Trigonal NbV2MoO6 from first principles

NbV2MoO6 was derived from V3MoO6 (R3) by replacing 33.3% of the V by Nb in an ordered pattern.

Method
Structure relaxed by PBEsol in the program VASP. Relaxed separately: the machine-learned potential PET-OMat-S.

Computing times, on virtual CPUs of a shared server
Method | k-points | One run
PBEsol (VASP) | 8×8×8 | 3.5 min on 8 CPUs
PET-OMat-S | n/a | under 1 s on 1 CPU
One run is the wall time to compute the 10-atom cell from scratch, at fixed geometry with those k-points, plus any analysis of its bands, orbitals and charges, which differs between methods.

PBEsol often misses the gap of magnetic compounds like this one. Bulk NbV2MoO6 was computed with parallel spins. At its relaxed geometry under PBEsol, one antiparallel start ends within 15 meV per magnetic atom, so the true order is left open.

Structure
data_NbV2MoO6
_symmetry_space_group_name_H-M 'R3'
_symmetry_Int_Tables_number 146
_cell_length_a 4.839
_cell_length_b 4.839
_cell_length_c 15.235
_cell_angle_alpha 90
_cell_angle_beta 90
_cell_angle_gamma 120
loop_
_atom_site_label
_atom_site_fract_x
_atom_site_fract_y
_atom_site_fract_z
O1 0.3296 0.3271 0.251
O2 0.342 0.003 0.0823
Nb1 0 0 0.6607
V1 0 0 0.8386
V2 0 0 0.3384
Mo1 0 0 0.1622

Nb has 6 O at 2.01 to 2.08 Å; V has 6 O at 1.99 to 2.09 Å; Mo has 6 O at 2.05 to 2.09 Å.

Properties
Volume per atom (Å³): PET-OMat-S gives 11.89
Bulk modulus (GPa): PET-OMat-S gives 156

Stability
At 0 K, PET-OMat-S finds no imaginary vibration in a supercell of 80 atoms.